Relaxed structures: TiCoSi

Films of TiCoSi with (100) faces were cut to different thicknesses. Each has the bulk's composition, and bare surfaces. Indices refer to the conventional cell of the ordered crystal (Pnma). The in-plane lattice was held at the bulk's, and all atoms relaxed.

The (100) surface of TiCoSi (Pnma), 6.1 Å film, relaxed in PBE (VASP):
12
Lattice="3.7078 0 0 0 6.8898 0 0 0 18.8374" pbc="T T F"
Si 0.927 0.476 6.516
Co 2.781 6.516 7.315
Ti 2.781 2.022 7.705
Ti 0.927 5.004 8.035
Co 0.927 0.475 8.948
Si 0.927 2.732 9.298
Si 2.781 6.177 9.539
Co 2.781 3.92 9.89
Ti 2.781 1.559 10.803
Ti 0.927 5.467 11.133
Co 0.927 3.071 11.522
Si 2.781 3.92 12.321

The (100) surface of TiCoSi (Pnma), 9.2 Å film, relaxed in PBE (VASP):
18
Lattice="3.7078 0 0 0 6.8898 0 0 0 21.8972" pbc="T T F"
Si 0.927 0.539 6.531
Co 2.781 6.487 7.239
Ti 2.781 2.07 7.761
Ti 0.927 4.919 7.924
Co 0.927 0.424 8.914
Si 0.927 2.73 9.439
Si 2.781 6.081 9.395
Co 2.781 3.897 10.094
Ti 2.781 1.415 10.801
Ti 0.927 5.475 11.096
Co 0.927 2.993 11.803
Si 0.927 0.809 12.502
Si 2.781 4.16 12.458
Co 2.781 6.466 12.983
Ti 2.781 1.971 13.973
Ti 0.927 4.82 14.136
Co 0.927 0.403 14.659
Si 2.781 6.35 15.366

The (100) surface of TiCoSi (Pnma), 12.2 Å film, relaxed in PBE (VASP):
24
Lattice="3.7078 0 0 0 6.8898 0 0 0 24.957" pbc="T T F"
Si 0.927 0.491 6.46
Co 2.781 6.48 7.199
Ti 2.781 2.002 7.804
Ti 0.927 4.913 7.963
Co 0.927 0.463 8.85
Si 2.781 6.122 9.38
Si 0.927 2.721 9.472
Co 2.781 3.917 10.046
Ti 2.781 1.393 10.861
Ti 0.927 5.582 11.073
Co 0.927 3.013 11.809
Si 2.781 4.241 12.335
Si 0.927 0.796 12.622
Co 2.781 6.457 13.148
Ti 2.781 2.138 13.884
Ti 0.927 4.838 14.096
Co 0.927 0.472 14.911
Si 2.781 6.166 15.485
Si 0.927 2.677 15.577
Co 2.781 3.908 16.107
Ti 2.781 1.468 16.994
Ti 0.927 5.447 17.153
Co 0.927 3.036 17.758
Si 2.781 3.935 18.497
